Relaxed structures: BaPS3

The amount of Ge in BaPS3 was varied, by putting it in place of one P atom in cells of 40 and 20 atoms. In each cell the atoms and the lattice relaxed.

BaPS3 (P21/c), relaxed in PBEsol (Quantum ESPRESSO):
{"group": "P2_1/c", "cell": {"a": 6.665, "b": 7.611, "c": 11.814, "beta": 123.19}, "sites": [["Ba", "4e", 0.2941, 0.0965, 0.7521], ["P", "4e", 0.3904, 0.6138, 0.938], ["S", "4e", 0.1825, 0.5227, 0.7462], ["S", "4e", 0.2129, 0.6994, 0.0227], ["S", "4e", 0.3651, 0.2058, 0.0391]]}

BaPS3 (P21/c), relaxed in r2SCAN (VASP):
{"group": "P2_1/c", "cell": {"a": 6.781, "b": 7.754, "c": 11.969, "beta": 123.25}, "sites": [["Ba", "4e", 0.2942, 0.0981, 0.7525], ["P", "4e", 0.3894, 0.6112, 0.9383], ["S", "4e", 0.1831, 0.5215, 0.7502], ["S", "4e", 0.2167, 0.6939, 0.0222], ["S", "4e", 0.3761, 0.2099, 0.0421]]}

Ge substituting for P in BaPS3 (P21/c), 12.5% Ge, spin-polarized, relaxed in PBEsol (Quantum ESPRESSO):
40
Lattice="6.6424 7.6804 -0.0185 -6.6859 7.7182 -0.0006 -6.4718 0.006 9.8769" pbc="T T T"
S 1.241 5.33 0.226
S 1.231 13.055 0.209
S -4.467 9.272 0.39
S 2.191 9.292 0.4
P -2.984 3.003 0.624
P -3.012 10.682 0.587
S -0.424 7.64 2.278
Ba 3.036 6.906 2.42
S -7.087 7.537 2.419
Ba 0.3 10.789 2.45
Ba 0.362 3.059 2.493
S -2.827 3.705 2.519
Ba -3.578 6.945 2.465
S -2.867 11.379 2.481
Ge -0.305 6.723 4.232
P -6.943 6.84 4.313
S 1.312 5.306 4.522
S -5.481 5.446 4.542
S -4.522 9.21 4.708
S 2.17 9.262 4.718
S -8.679 6.213 5.16
S -2.125 6.165 5.271
S -7.731 9.954 5.318
S -1.057 10.008 5.349
P -6.258 8.567 5.54
P 0.448 8.678 5.603
Ba -6.845 12.33 7.32
S -3.689 3.953 7.362
Ba -6.84 4.66 7.397
S -6.121 7.88 7.443
Ba -2.939 8.455 7.434
S -3.642 11.72 7.362
S 0.581 7.916 7.466
Ba -9.537 8.456 7.453
P -3.511 4.684 9.241
P -10.146 4.735 9.275
S -2.045 6.083 9.44
S -8.677 6.123 9.511
S -7.729 2.37 9.642
S -7.752 10.081 9.593

Ge substituting for P in BaPS3 (P21/c), 25% Ge, spin-polarized, relaxed in PBEsol (Quantum ESPRESSO):
20
Lattice="6.6249 -0.0352 -0.0137 -0.04 7.7406 -0.0092 0.1841 -0.0133 9.9163" pbc="T T T"
S 1.209 5.343 0.226
S 2.224 1.563 0.409
P 3.668 2.984 0.595
S 6.166 7.624 2.271
Ba 3.006 6.921 2.448
Ba 0.352 3.06 2.476
S 3.816 3.683 2.491
Ge 6.282 6.739 4.241
S 1.243 5.311 4.553
S 2.193 1.532 4.748
S 4.447 6.189 5.278
S 5.604 2.28 5.358
P 0.461 0.955 5.626
S 2.957 3.96 7.412
Ba 6.423 4.659 7.372
S 0.588 0.229 7.51
Ba 3.774 0.734 7.492
P 3.12 4.685 9.294
S 4.574 6.094 9.506
S 5.581 2.376 9.626

Ge substituting for P in BaPS3 (P21/c), 25% Ge, spin-polarized, relaxed in r2SCAN (VASP):
20
Lattice="6.8057 -0.0309 -0.0069 -0.0351 7.9299 -0.0132 0.1995 -0.0185 9.9664" pbc="T T T"
S 1.291 5.42 0.225
S 2.365 1.648 0.462
P 3.783 3.091 0.605
S 6.304 7.85 2.311
Ba 0.356 3.125 2.485
S 3.97 3.804 2.478
Ba 3.1 7.071 2.458
Ge 6.438 6.897 4.238
S 1.224 5.485 4.518
S 2.21 1.539 4.789
S 4.63 6.391 5.311
S 5.821 2.288 5.443
P 0.505 0.989 5.685
Ba 6.618 4.784 7.399
S 0.643 0.203 7.523
Ba 3.889 0.756 7.548
S 3.01 4.024 7.473
P 3.206 4.763 9.332
S 4.638 6.191 9.505
S 5.698 2.486 9.674
